Sn5Ge7 (Cm)

The starting structure is that of Ge (P6_3/mmc), with 5/12 of the Ge replaced by Sn in one ordered arrangement.

We optimised the atoms and lattice with plane-wave PBEsol in VASP, keeping the symmetry. For comparison we relaxed it with the machine-learned potential MACE-MPA-0.

Computing times, on virtual CPUs of a shared server
Method | k-points | One run
PBEsol (VASP) | 8×8×3 | 4.4 min on 16 CPUs
r2SCAN (VASP) | 8×8×3 | 3.8 min on 8 CPUs
HSE03 (VASP) | 4×4×2 | 6.7 min on 16 CPUs
MACE-MPA-0 | n/a | under 1 s on 1 CPU
One run is the wall time to compute the 12-atom cell from scratch, at fixed geometry with those k-points, plus any analysis of its bands, orbitals and charges, which differs between methods.

The crystal is monoclinic (Cm). Its primitive cell in extended XYZ format, in Å:
12
Lattice="0 -4.2366 0 -7.891 2.1183 0.0003 2.7828 0 -9.8786" pbc="T T T"
Ge -0.149 -2.118 -1.529
Ge -3.779 0 -0.967
Ge -5.696 0 -2.566
Ge -1.489 0 -2.04
Ge -2.035 0 -4.44
Ge -5.52 -2.118 -3.915
Ge -3.272 -2.118 -5.049
Sn 0.343 0 -5.61
Sn -3.519 -2.118 -7.709
Sn 0.641 -2.118 -7.345
Sn -1.266 -2.118 -9.326
Sn -4.908 0 -8.774

Formation energy (eV/atom): PBEsol gives 0.095, MACE-MPA-0 gives 0.064
Volume per atom (Å³): PBEsol gives 27.52, MACE-MPA-0 gives 28.24
Bulk modulus (GPa): MACE-MPA-0 gives 52

It has no band gap in PBEsol. Local-orbital BLYP in the program SIESTA disagrees on the volume per atom, giving 31.62 Å³. The tight-binding model GFN1-xTB has no result, as it relaxes the crystal to another structure.

At 0 K, MACE-MPA-0 finds no imaginary vibration in a supercell of 24 atoms. In PBEsol it is unstable against its elements.